InGaAl2Se2S4 (Pm)

InGaAl2Se2S4 was modelled from InGaAl2O6 (Pm; itself made from Al2O3 by substitution) by replacing O by Se, then replacing 66.7% of the Se by S in an ordered pattern.

Method
We optimised the atoms and lattice with plane-wave PBEsol in GPAW, keeping the symmetry. We then ran G0W0@PBE (VASP) on the result. For comparison we relaxed it with the machine-learned potential PET-OMat-S.

Computing times, on virtual CPUs of a shared server
Method | k-points | One run
PBEsol (GPAW) | 4×7×3 | 3 min on 2 CPUs
r2SCAN+D3(BJ) (VASP) | 4×7×3 | not given
HSE06 (VASP) | 3×4×2 | not given
G0W0@PBE (VASP) | 2×3×1 | not given
PET-OMat-S | n/a | under 1 s on 1 CPU
One run is the wall time to compute the 10-atom cell from scratch, at fixed geometry with those k-points, plus any analysis of its bands, orbitals and charges, which differs between methods.

The G0W0@PBE gap is rough, as its k-mesh is coarse. The formation energy's elemental references include the S8 molecule.

Structure
{"space_group": "Pm (No. 6)", "abc_angstrom": [5.838, 3.698, 11.103], "angles": [90, 90.44, 90], "sites": [["S", "1b", 0.1176, 0.5, 0.7006], ["Se", "1a", 0.2077, 0, 0.0162], ["S", "1a", 0.1914, 0, 0.3272], ["S", "1a", 0.639, 0, 0.824], ["S", "1b", 0.6894, 0.5, 0.1626], ["Se", "1b", 0.7114, 0.5, 0.4744], ["Al", "1b", 0.4321, 0.5, 0.3244], ["Al", "1a", 0.9303, 0, 0.1647], ["Ga", "1a", 0.0359, 0, 0.8252], ["In", "1b", 0.5452, 0.5, 0.6807]]}

Properties
Property | Method and value
Band gap (eV) | PBEsol gives 0.73, G0W0@PBE gives 1.98
Formation energy (eV/atom) | PBEsol gives −0.734, PET-OMat-S gives −0.743
Volume per atom (Å³) | PBEsol gives 23.97, PET-OMat-S gives 25.44
Bulk modulus (GPa) | PET-OMat-S gives 25

In PBEsol the gap is direct; the valence edge is mainly Se p.

Stability
At 0 K, PET-OMat-S finds no imaginary vibration in a supercell of 80 atoms. Its PBEsol energy of mixing from InGaAl2Se6 and InGaAl2S6 in the Pm structure is +8 meV/atom.